Relaxed structures: Ba9SrCa2

One point defect at a time was put into Ba9SrCa2: Ba vacancy (next to 4 Ba and 4 Ca); C interstitial; O interstitial. The perfect cell has 24 atoms. Its lattice was held, and the atoms relaxed.

Ba9SrCa2 (P4/mmm), relaxed in r2SCAN (VASP):
{"group": "P4/mmm", "cell": {"a": 6.925, "c": 15.017}, "sites": [["Ba", "1a", 0, 0, 0], ["Ba", "2e", 0, 0.5, 0.5], ["Ba", "2g", 0, 0, 0.3351], ["Ba", "4i", 0, 0.5, 0.1725], ["Ca", "2h", 0.5, 0.5, 0.3351], ["Sr", "1c", 0.5, 0.5, 0]]}

Ba9SrCa2 (P4/mmm), relaxed in PBEsol (VASP):
{"group": "P4/mmm", "cell": {"a": 6.708, "c": 14.415}, "sites": [["Ba", "1a", 0, 0, 0], ["Ba", "2e", 0, 0.5, 0.5], ["Ba", "2g", 0, 0, 0.3355], ["Ba", "4i", 0, 0.5, 0.1726], ["Ca", "2h", 0.5, 0.5, 0.3355], ["Sr", "1c", 0.5, 0.5, 0]]}

A neutral Ba vacancy (next to 4 Ba and 4 Ca) in Ba9SrCa2 (P4/mmm), 24-atom cell, relaxed in r2SCAN (VASP):
{"group": "Fmmm", "cell": {"a": 13.85, "b": 13.85, "c": 30.035}, "sites": [["Ba", "4b", 0, 0, 0.5], ["Ba", "8d", 0.25, 0, 0.25], ["Ba", "8e", 0.25, 0.25, 0], ["Ba", "8i", 0, 0, 0.1692], ["Ba", "8i", 0, 0, 0.3398], ["Ba", "16j", 0.25, 0.25, 0.1628], ["Ba", "16n", 0.2328, 0, 0.0791], ["Ca", "16m", 0, 0.2412, 0.0797], ["Sr", "8c", 0, 0.25, 0.25]]}

A neutral Ba vacancy (next to 4 Ba and 4 Ca) in Ba9SrCa2 (P4/mmm), 24-atom cell, relaxed in PBEsol (VASP):
{"group": "Fmmm", "cell": {"a": 13.417, "b": 13.417, "c": 28.83}, "sites": [["Ba", "4b", 0, 0, 0.5], ["Ba", "8d", 0.25, 0, 0.25], ["Ba", "8e", 0.25, 0.25, 0], ["Ba", "8i", 0, 0, 0.1694], ["Ba", "8i", 0, 0, 0.3404], ["Ba", "16j", 0.25, 0.25, 0.1623], ["Ba", "16n", 0.2324, 0, 0.0783], ["Ca", "16m", 0, 0.2388, 0.0787], ["Sr", "8c", 0, 0.25, 0.25]]}

A neutral C interstitial in Ba9SrCa2 (P4/mmm), 24-atom cell, relaxed in r2SCAN (VASP):
{"group": "I4mm", "cell": {"a": 9.793, "c": 30.035}, "sites": [["Ba", "4b", 0, 0.5, 0.1641], ["Ba", "4b", 0, 0.5, 0.3265], ["Ba", "4b", 0, 0.5, 0.4993], ["Ba", "8c", 0.208, 0.208, 0.9106], ["Ba", "8c", 0.2459, 0.2459, 0.5843], ["Ba", "8c", 0.2475, 0.2475, 0.2455], ["C", "2a", 0, 0, 0.9108], ["Ca", "2a", 0, 0, 0.1638], ["Ca", "2a", 0, 0, 0.3348], ["Ca", "2a", 0, 0, 0.6664], ["Ca", "2a", 0, 0, 0.8286], ["Sr", "2a", 0, 0, 0.4869], ["Sr", "2a", 0, 0, 0.9989]]}

A neutral C interstitial in Ba9SrCa2 (P4/mmm), 24-atom cell, relaxed in PBEsol (VASP):
{"group": "I4mm", "cell": {"a": 9.487, "c": 28.83}, "sites": [["Ba", "4b", 0, 0.5, 0.1642], ["Ba", "4b", 0, 0.5, 0.3265], ["Ba", "4b", 0, 0.5, 0.4988], ["Ba", "8c", 0.2109, 0.2109, 0.9109], ["Ba", "8c", 0.2441, 0.2441, 0.5839], ["Ba", "8c", 0.2452, 0.2452, 0.2456], ["C", "2a", 0, 0, 0.9108], ["Ca", "2a", 0, 0, 0.1623], ["Ca", "2a", 0, 0, 0.335], ["Ca", "2a", 0, 0, 0.6677], ["Ca", "2a", 0, 0, 0.8264], ["Sr", "2a", 0, 0, 0.0012], ["Sr", "2a", 0, 0, 0.488]]}

A neutral O interstitial in Ba9SrCa2 (P4/mmm), 24-atom cell, relaxed in r2SCAN (VASP):
25
Lattice="-6.9249 6.9249 0 -6.9249 -6.9249 0 6.9249 0 15.0175" pbc="T T T"
Ba -6.891 0.034 0.089
Ba -0.067 -0.067 0.185
Sr -10.286 -3.361 0.295
Ba -6.773 -3.445 2.704
Ba -3.494 -0.071 2.695
Ba -10.37 0.152 2.704
Ba -6.996 3.43 2.695
Ca -3.426 3.499 4.912
Ba -0.009 -0.009 5.104
Ba -6.942 -0.017 5.167
Ca -3.438 -3.438 5.371
Ba 3.414 -0.088 7.625
Ba -3.448 0.142 7.587
Ba -0.088 3.414 7.625
Ba -6.783 3.477 7.587
Ca -3.375 -3.375 9.875
Ba -7.005 -0.08 9.998
Ba 0.013 0.013 10.112
Ca -3.46 3.465 10.588
Ba 0.259 -3.576 12.531
Ba -3.576 0.259 12.531
Ba 3.544 0.289 12.527
O -4.217 2.707 12.523
Ba 0.289 3.544 12.527
Sr -3.436 3.489 14.654

A neutral O interstitial in Ba9SrCa2 (P4/mmm), 24-atom cell, relaxed in PBEsol (VASP):
25
Lattice="-6.7083 6.7083 0 -6.7083 -6.7083 0 6.7083 0 14.415" pbc="T T T"
Ba -6.677 0.031 0.094
Ba -0.063 -0.063 0.169
Sr -9.979 -3.27 0.263
Ba -6.576 -3.334 2.591
Ba -3.384 -0.046 2.591
Ba -10.042 0.133 2.591
Ba -6.754 3.324 2.591
Ca -3.313 3.395 4.76
Ba -0.005 -0.005 4.903
Ba -6.719 -0.011 4.972
Ca -3.325 -3.325 5.114
Ba 3.312 -0.063 7.315
Ba -3.337 0.125 7.287
Ba -0.063 3.312 7.315
Ba -6.584 3.371 7.287
Ca -3.277 -3.277 9.499
Ba -6.783 -0.075 9.598
Ba 0.017 0.017 9.684
Ca -3.337 3.371 10.097
Ba 0.209 -3.451 12.029
Ba -3.451 0.209 12.029
Ba 3.407 0.262 12.026
O -4.076 2.632 12.013
Ba 0.262 3.407 12.026
Sr -3.316 3.392 14.136
